Relaxed structures: MgTe

Biaxial strain was applied to MgTe in the (001) plane. Positive strain is tensile. The atoms and the rest of the lattice relaxed, so that the only stress is the imposed one.

MgTe (Fm-3m), +0.5% biaxial strain in the (001) plane, relaxed in r2SCAN (VASP):
{"group": "I4/mmm", "cell": {"a": 4.224, "c": 5.927}, "sites": [["Mg", "2a", 0, 0, 0], ["Te", "2b", 0, 0, 0.5]]}

MgTe (Fm-3m), +0.5% biaxial strain in the (001) plane, relaxed in LDA (GPAW):
{"group": "I4/mmm", "cell": {"a": 4.15, "c": 5.826}, "sites": [["Mg", "2a", 0, 0, 0], ["Te", "2b", 0, 0, 0.5]]}

MgTe (Fm-3m), +1% biaxial strain in the (001) plane, relaxed in r2SCAN (VASP):
{"group": "I4/mmm", "cell": {"a": 4.245, "c": 5.91}, "sites": [["Mg", "2a", 0, 0, 0], ["Te", "2b", 0, 0, 0.5]]}

MgTe (Fm-3m), +1% biaxial strain in the (001) plane, relaxed in LDA (GPAW):
{"group": "I4/mmm", "cell": {"a": 4.171, "c": 5.811}, "sites": [["Mg", "2a", 0, 0, 0], ["Te", "2b", 0, 0, 0.5]]}

MgTe (Fm-3m), +1.5% biaxial strain in the (001) plane, relaxed in r2SCAN (VASP):
{"group": "I4/mmm", "cell": {"a": 4.266, "c": 5.893}, "sites": [["Mg", "2a", 0, 0, 0], ["Te", "2b", 0, 0, 0.5]]}

MgTe (Fm-3m), +1.5% biaxial strain in the (001) plane, relaxed in LDA (GPAW):
{"group": "I4/mmm", "cell": {"a": 4.192, "c": 5.797}, "sites": [["Mg", "2a", 0, 0, 0], ["Te", "2b", 0, 0, 0.5]]}

MgTe (Fm-3m), +1.5% biaxial strain in the (001) plane, other dimensions held, relaxed in r2SCAN (VASP):
{"group": "I4/mmm", "cell": {"a": 4.266, "c": 5.944}, "sites": [["Mg", "2a", 0, 0, 0], ["Te", "2b", 0, 0, 0.5]]}

MgTe (Fm-3m), +1.5% biaxial strain in the (001) plane, other dimensions held, relaxed in LDA (GPAW):
{"group": "I4/mmm", "cell": {"a": 4.192, "c": 5.84}, "sites": [["Mg", "2a", 0, 0, 0], ["Te", "2b", 0, 0, 0.5]]}
